Computed properties of NpNi2Sn2 (I4/mmm)

NpNi2Sn2 was derived from NpNi2Ge2 (I4/mmm) by replacing Ge by Sn.

Our DFT code relaxed the cell in PBEsol, with our DFT code's soft PAW datasets, plane waves to 420 eV, Gaussian smearing of 0.1 eV. That geometry also served for the hybrid HSE06 (our DFT code).

Computing times, on virtual CPUs of a shared AMD EPYC server
Method | k-points | One run
PBEsol (our DFT code) | 9×9×4 | 74 s on 4 CPUs
HLE17 (VASP) | 9×9×4 | not given
r2SCAN (VASP) | 9×9×4 | not given
HSE06 (our DFT code) | 9×9×4 | 7.4 min on 16 CPUs
One run is the wall time to compute the 10-atom cell from scratch, at fixed geometry with those k-points, plus any analysis of its bands, orbitals and charges, which differs between methods.

A machine-learned potential finds that this structure, once disturbed, distorts and gains at least 82 meV per atom. Several 5f metals to which DFT gives moments, such as δ-Pu and UAl2, really have no magnetic order. Spin-orbit coupling is strong in a 5f shell, and a method leaves it out unless its name or settings say otherwise. Spin-orbit coupling splits 5f bands by about 1 eV, so the gaps, masses and densities of states of a method without it are rough. PBEsol: Without a Hubbard U, the 5f levels lie too near the Fermi level, and PBEsol's volumes for magnetic 5f compounds are typically 4 to 5% below the measured ones. HSE06: A partly filled 5f shell can settle in one of several states, which need not be the lowest, nor the same in every cell. HSE06 tends to make a metal's bands too wide and its moments too large, so a GGA is often nearer to measurement. The density of states is a broadened average over interpolated bands, and can be 20% or more from the value at the Fermi level itself. Bulk NpNi2Sn2 was computed with one antiparallel order, which can lower its symmetry. At its relaxed geometry under PBEsol, the parallel order ends about 30 meV per magnetic atom higher, and no other order was tried.

The crystal is tetragonal (I4/mmm). Its 10-atom cell in POSCAR format:
NpNi2Sn2
1.0
0 -3.0263 3.0263
0 3.0263 3.0263
-10.4213 0 0
Ni Sn Np
4 4 2
Direct
0 0.5 0.25
0.5 0 0.25
0.5 0 0.75
0 0.5 0.75
0.5 0.5 0.1327
0 0 0.3673
0 0 0.6327
0.5 0.5 0.8673
0 0 0
0.5 0.5 0.5

At 0 K, the machine-learned potential PET-OMat-S finds it unstable, with imaginary vibration at the zone centre (down to 65i cm⁻¹).

Formation energy (eV/atom): PBEsol gives −0.008
Volume per atom (Å³): PBEsol gives 19.09
Density of states within 0.4 eV of E_F (states/eV per atom): PBEsol gives 2.02, HSE06 gives 0.50

It has no band gap in PBEsol, and the states at the Fermi level are mainly Np f. It has none in HSE06 either. r2SCAN in the program VASP disagrees on the formation energy, giving −0.304 eV/atom. LDA in the program VASP disagrees on the density of states within 0.4 eV of E_F, giving 2.64 states/eV per atom.